Orthorhombic Mn3CuAl4 from first principles

The starting structure is a calculated one from the Alexandria database (agm005939610).

Method
PBEsol: plane-wave DFT (VASP), gave the structure
r2SCAN+SOC: meta-GGA DFT (VASP), at the PBEsol geometry
SevenNet-l3i5: machine-learned potential, relaxed for itself
r2SCAN: meta-GGA DFT (GPAW), at the PBEsol geometry

Computing times, on virtual CPUs of a shared Intel Xeon server
Method | k-points | One run
PBEsol (VASP) | 12×8×4 | not given
r2SCAN (GPAW) | 12×8×4 | 5.7 min on 8 CPUs
r2SCAN+SOC (VASP) | 12×8×4 | not given
MS-B86bl (VASP) | 12×8×4 | not given
SevenNet-l3i5 | n/a | under 1 s on 1 CPU
PBEsol+DMFT (w2dynamics) | 12×8×4 | not given
One run is the wall time to compute the 8-atom cell from scratch, at fixed geometry with those k-points, plus any analysis of its bands, orbitals and charges, which differs between methods. DMFT's k-points and times are for primitive cells, which can have fewer atoms, and one run covers its bands and all the iterations of its loop.

A machine-learned potential finds that this structure, once disturbed, distorts and gains at least 12 meV per atom. The formation energy's elemental references include antiferromagnetic fcc Mn. The density of states is a broadened average over interpolated bands, and can be 20% or more from the value at the Fermi level itself. The spins were started parallel, and another order may lie lower.

Structure
The crystal is orthorhombic (Pmmm). Its primitive cell in POSCAR format:
Mn3CuAl4
1.0
-2.8495 0 0
0 -4.176 0
0 0 8.3666
Al Mn Cu
4 3 1
Direct
0.5 0.5 0
0.5 0.5 0.5
0.5 0 0.2471
0.5 0 0.7529
0 0 0
0 0.5 0.2493
0 0.5 0.7507
0 0 0.5

Stability
At 0 K, SevenNet-l3i5 finds no imaginary vibration in a supercell of 64 atoms.

Properties
Property | Method and value
Formation energy (eV/atom) | PBEsol gives −0.222, SevenNet-l3i5 gives −0.303
Spin moment per atom (μB) | PBEsol gives 0.64, r2SCAN+SOC gives 1.04, r2SCAN gives 0.98
Volume per atom (Å³) | PBEsol gives 12.44, SevenNet-l3i5 gives 12.71
Bulk modulus (GPa) | SevenNet-l3i5 gives 142
Density of states at E_F (states/eV per atom) | PBEsol gives 0.83, r2SCAN+SOC gives 0.57, r2SCAN gives 0.56

It has no band gap in PBEsol, and the states at the Fermi level are mainly Mn d. Dynamical mean-field theory (PBEsol+DMFT in w2dynamics; U = 6 eV and J = 0.76 eV on Mn d) describes the paramagnet at 600 K. Such results depend on U and J. The paramagnet is a metal whose quasiparticles are damped, so its mass enhancement is rough. It has a mass enhancement of 3.6 and unscreened d moments of up to 2.0 μB.